Relaxed structures: TaPtAl

Films of TaPtAl with (110) faces were cut to different thicknesses. Each has the bulk's composition, and bare surfaces. The in-plane lattice was held at the bulk's, and all atoms relaxed.

The (110) surface of TaPtAl (F-43m), 6.4 Å film, relaxed in r2SCAN:
9
Lattice="6.0346 0 0 0 4.2671 0 0 0 17.2509" pbc="T T F"
Ta 3.066 2.134 6.523
Pt 4.49 0 6.627
Al 5.927 2.134 6.556
Ta 0.077 0 8.625
Al 3.043 0 8.625
Pt 1.596 2.134 8.625
Pt 4.49 0 10.624
Ta 3.066 2.134 10.728
Al 5.927 2.134 10.695

The (110) surface of TaPtAl (F-43m), 6.4 Å film, relaxed in PBEsol:
9
Lattice="6.0117 0 0 0 4.2509 0 0 0 17.2509" pbc="T T F"
Ta 3.05 2.125 6.535
Pt 4.473 0 6.628
Al 5.912 2.125 6.561
Ta 0.073 0 8.625
Al 3.031 0 8.625
Pt 1.587 2.125 8.625
Pt 4.473 0 10.623
Ta 3.05 2.125 10.716
Al 5.912 2.125 10.69

The (110) surface of TaPtAl (F-43m), 10.6 Å film, relaxed in r2SCAN:
15
Lattice="6.0346 0 0 0 4.2671 0 0 0 21.5018" pbc="T T F"
Ta 3.04 2.134 6.504
Pt 4.461 0 6.623
Al 5.879 2.134 6.582
Ta 0.059 0 8.613
Al 3.046 0 8.638
Pt 1.562 2.134 8.613
Pt 4.564 0 10.751
Al 0.031 2.134 10.751
Ta 3.062 2.134 10.751
Ta 0.059 0 12.889
Al 3.046 0 12.864
Pt 1.562 2.134 12.889
Pt 4.461 0 14.878
Al 5.879 2.134 14.92
Ta 3.04 2.134 14.998

The (110) surface of TaPtAl (F-43m), 10.6 Å film, relaxed in PBEsol:
15
Lattice="6.0117 0 0 0 4.2509 0 0 0 21.5018" pbc="T T F"
Ta 3.021 2.125 6.524
Pt 4.443 0 6.631
Al 5.864 2.125 6.592
Ta 0.057 0 8.62
Al 3.034 0 8.65
Pt 1.556 2.125 8.621
Pt 4.548 0 10.751
Al 0.034 2.125 10.751
Ta 3.052 2.125 10.751
Ta 0.057 0 12.882
Al 3.034 0 12.852
Pt 1.556 2.125 12.88
Pt 4.443 0 14.87
Al 5.864 2.125 14.909
Ta 3.021 2.125 14.978

The (110) surface of TaPtAl (F-43m), 14.9 Å film, relaxed in r2SCAN:
21
Lattice="6.0346 0 0 0 4.2671 0 0 0 25.7526" pbc="T T F"
Ta 3.029 2.134 6.495
Pt 4.446 0 6.617
Al 5.856 2.134 6.588
Ta 0.048 0 8.606
Al 3.033 0 8.632
Pt 1.548 2.134 8.602
Pt 4.557 0 10.747
Al 0.027 2.134 10.749
Ta 3.05 2.134 10.742
Ta 0.036 0 12.876
Al 3.052 0 12.876
Pt 1.545 2.134 12.876
Pt 4.557 0 15.005
Al 0.027 2.134 15.003
Ta 3.05 2.134 15.011
Ta 0.048 0 17.146
Al 3.033 0 17.12
Pt 1.548 2.134 17.15
Pt 4.446 0 19.136
Al 5.856 2.134 19.164
Ta 3.029 2.134 19.258

The (110) surface of TaPtAl (F-43m), 14.9 Å film, relaxed in PBEsol:
21
Lattice="6.0117 0 0 0 4.2509 0 0 0 25.7526" pbc="T T F"
Ta 3.008 2.125 6.524
Pt 4.427 0 6.635
Al 5.848 2.125 6.594
Ta 0.043 0 8.619
Pt 1.54 2.125 8.619
Al 3.02 0 8.655
Pt 4.541 0 10.755
Al 0.029 2.125 10.756
Ta 3.04 2.125 10.751
Ta 0.036 0 12.876
Al 3.041 0 12.876
Pt 1.541 2.125 12.876
Pt 4.541 0 14.998
Al 0.029 2.125 14.997
Ta 3.04 2.125 15.001
Ta 0.043 0 17.133
Al 3.02 0 17.098
Pt 1.54 2.125 17.134
Pt 4.427 0 19.118
Ta 3.008 2.125 19.229
Al 5.848 2.125 19.159

The (110) surface of TaPtAl (F-43m), 19.1 Å film, relaxed in r2SCAN:
27
Lattice="6.0346 0 0 0 4.2671 0 0 0 30.0035" pbc="T T F"
Ta 3.021 2.134 6.487
Pt 4.438 0 6.609
Al 5.847 2.134 6.582
Ta 0.041 0 8.598
Al 3.025 0 8.624
Pt 1.54 2.134 8.594
Pt 4.549 0 10.74
Al 0.019 2.134 10.742
Ta 3.043 2.134 10.733
Ta 0.028 0 12.869
Al 3.045 0 12.87
Pt 1.537 2.134 12.867
Pt 4.554 0 15.002
Al 0.027 2.134 15.002
Ta 3.044 2.134 15.002
Ta 0.028 0 17.135
Al 3.045 0 17.133
Pt 1.537 2.134 17.136
Pt 4.549 0 19.264
Al 0.019 2.134 19.261
Ta 3.043 2.134 19.271
Ta 0.041 0 21.405
Al 3.025 0 21.379
Pt 1.54 2.134 21.41
Pt 4.438 0 23.395
Al 5.847 2.134 23.421
Ta 3.021 2.134 23.517

The (110) surface of TaPtAl (F-43m), 19.1 Å film, relaxed in PBEsol:
27
Lattice="6.0117 0 0 0 4.2509 0 0 0 30.0035" pbc="T T F"
Ta 3 2.125 6.521
Pt 4.419 0 6.635
Al 5.845 2.125 6.584
Ta 0.033 0 8.619
Pt 1.531 2.125 8.617
Al 3.011 0 8.654
Ta 3.031 2.125 10.75
Pt 4.532 0 10.755
Al 0.021 2.125 10.756
Ta 0.028 0 12.877
Al 3.033 0 12.879
Pt 1.532 2.125 12.875
Pt 4.538 0 15.002
Al 0.029 2.125 15.002
Ta 3.033 2.125 15.002
Ta 0.028 0 17.127
Al 3.033 0 17.125
Pt 1.532 2.125 17.128
Pt 4.532 0 19.248
Al 0.021 2.125 19.248
Ta 3.031 2.125 19.254
Al 3.011 0 21.349
Ta 0.033 0 21.385
Pt 1.531 2.125 21.386
Pt 4.419 0 23.368
Al 5.845 2.125 23.419
Ta 3 2.125 23.482
